Relaxed structures: Y3TaO7

Hydrostatic pressure was applied to Y3TaO7. The atoms and the lattice relaxed at each pressure.

Y3TaO7 (Cmcm), at 4 GPa, relaxed in PBEsol (VASP):
{"group": "Cmcm", "cell": {"a": 7.29, "b": 10.359, "c": 7.393}, "sites": [["O", "4c", 0, 0.0688, 0.75], ["O", "4c", 0, 0.3635, 0.75], ["O", "4c", 0, 0.3705, 0.25], ["O", "16h", 0.1999, 0.1251, 0.0325], ["Ta", "4a", 0, 0, 0], ["Y", "4b", 0, 0.5, 0], ["Y", "8g", 0.2323, 0.2321, 0.75]]}

Y3TaO7 (Cmcm), at 8 GPa, relaxed in PBEsol (VASP):
{"group": "Cmcm", "cell": {"a": 7.23, "b": 10.292, "c": 7.353}, "sites": [["O", "4c", 0, 0.0695, 0.75], ["O", "4c", 0, 0.3643, 0.75], ["O", "4c", 0, 0.3703, 0.25], ["O", "16h", 0.2011, 0.1252, 0.0326], ["Ta", "4a", 0, 0, 0], ["Y", "4b", 0, 0.5, 0], ["Y", "8g", 0.2323, 0.2318, 0.75]]}

Y3TaO7 (Cmcm), at 16 GPa, relaxed in PBEsol (VASP):
{"group": "Cmcm", "cell": {"a": 7.124, "b": 10.174, "c": 7.281}, "sites": [["O", "4c", 0, 0.0706, 0.75], ["O", "4c", 0, 0.3656, 0.75], ["O", "4c", 0, 0.3701, 0.25], ["O", "16h", 0.2031, 0.1255, 0.0326], ["Ta", "4a", 0, 0, 0], ["Y", "4b", 0, 0.5, 0], ["Y", "8g", 0.2322, 0.2314, 0.75]]}
